Trigonal KGeO6I from first principles

This crystal was built from RbGeO6I (P312) by replacing Rb by K.

Structure relaxed by r2SCAN in our DFT code. Relaxed separately: the hybrid HSE06 (VASP), PBEsol (VASP) and the machine-learned potential SevenNet-0.

Computing times, on virtual CPUs of a shared AMD EPYC server
Method | k-points | One run
r2SCAN (our DFT code) | 5×5×4 | 46 s on 1 CPU
PBEsol (VASP) | 5×5×4 | not given
MS0 (VASP) | 5×5×4 | not given
LAK (VASP) | 5×5×4 | not given
PBE0 (VASP) | 3×3×3 | not given
HSE06 (VASP) | 3×3×3 | not given
SevenNet-0 | n/a | under 1 s on 1 CPU
One run is the wall time to compute the 9-atom cell from scratch, at fixed geometry with those k-points, plus any analysis of its bands, orbitals and charges, which differs between methods. Semilocal runs correct the energies, forces and stresses of PBE0 (VASP) and HSE06 (VASP) for a coarse k-mesh, and a single run's time leaves them out.

Spin-orbit coupling is left out of the properties listed below, though the crystal holds I. The formation energy's elemental references include the I2 molecule. The HSE06 k-mesh is coarse, which can put its gap about 0.05 eV off.

The crystal is trigonal (P312). Its primitive cell in extended XYZ format, in Å:
9
Lattice="5.028 0 0 -2.514 4.3544 0 0 0 6.0482" pbc="T T T"
O 1.917 0.009 4.091
O 4.062 1.656 4.091
O 1.563 2.69 4.091
O 3.465 2.69 1.957
O 3.111 0.009 1.957
O 0.966 1.656 1.957
Ge 0 2.903 3.024
K 0 0 0
I 2.514 1.451 3.024

K has 6 O at 2.74 Å; Ge has 6 O at 1.90 Å; I has 6 O at 1.89 Å.

At 0 K, r2SCAN finds no imaginary vibration at the zone centre.

Property | r2SCAN | HSE06 | PBEsol | SevenNet-0
Band gap (eV) | 3.47 | 4.79 | 2.66 | n/a
Formation energy (eV/atom) | −1.182 | −1.113 | −1.232 | −1.135
Volume per atom (Å³) | 14.71 | 14.75 | 14.79 | 15.38
Mean static permittivity | 6.9 | n/a | 7.4 | n/a
Bulk modulus (GPa) | n/a | n/a | 59 | 56
Harmonic-mean electron mass (m_e) | 0.632 | 0.581 | 0.622 | n/a
Mean electronic permittivity | 2.90 | n/a | 3.12 | n/a
Shear modulus (GPa) | n/a | n/a | 31 | 27
Debye temperature from elasticity (K) | n/a | n/a | 366 | 344

In r2SCAN the gap is indirect; the valence edge is mainly O p; the conduction edge is mainly O p and I s.